Crystal record: Nb10PdPt (C2/m)

This crystal was derived from Ti5Pd (Cmmm) by replacing 50% of the Pd by Pt in an ordered pattern, then replacing Ti by Nb.

Structure relaxed by r2SCAN in a DFT program. Relaxed separately: the hybrid HSE06, PBEsol and the machine-learned potential PET-OMAD-S.

Computing times, on virtual CPUs of a shared AMD EPYC server
Method | k-points | One run
r2SCAN | 6×6×5 | 1.8 min on 1 CPU
PBEsol | 6×6×5 | 77 s on 1 CPU
r2SCAN+SOC | 6×6×5 | 93 s on 4 CPUs
HSE06 | 6×6×5 | 74 s on 8 CPUs
PET-OMAD-S | n/a | under 1 s on 1 CPU
One run is the wall time to compute the 12-atom cell from scratch, at fixed geometry with those k-points, plus any analysis of its bands, orbitals and charges, which differs between methods.

HSE06 tends to make a metal's bands too wide and its moments too large, so a GGA is often nearer to measurement. The density of states is a broadened average over interpolated bands, and can be 20% or more from the value at the Fermi level itself.

{"space_group": "C2/m (No. 12)", "abc_angstrom": [9.256, 6.677, 7.146], "angles": [90, 108.85, 90], "sites": [["Nb", "4e", 0.25, 0.25, 0], ["Nb", "8j", 0.0841, 0.2497, 0.3359], ["Nb", "4i", 0.1686, 0, 0.6744], ["Nb", "4i", 0.3314, 0, 0.3258], ["Pt", "2a", 0, 0, 0], ["Pd", "2b", 0, 0.5, 0]]}

Property | r2SCAN | HSE06 | PBEsol | PET-OMAD-S
Formation energy (eV/atom) | −0.189 | −0.213 | −0.180 | −0.168
Volume per atom (Å³) | 17.41 | 17.21 | 16.99 | 17.01
Bulk modulus (GPa) | 192 | n/a | 200 | 171
Density of states within 0.4 eV of E_F (states/eV per atom) | 0.88 | 0.72 | 0.91 | n/a
Shear modulus (GPa) | 64 | n/a | 71 | 50
Debye temperature from elasticity (K) | 331 | n/a | 346 | 291
Highest phonon at Γ (cm⁻¹) | n/a | n/a | 243 | 219

It has no band gap in r2SCAN, and the states at the Fermi level are mainly Nb d. It has none in HSE06 either.

At 0 K, PBEsol finds it unstable, with imaginary vibration at the zone centre (down to 44i cm⁻¹).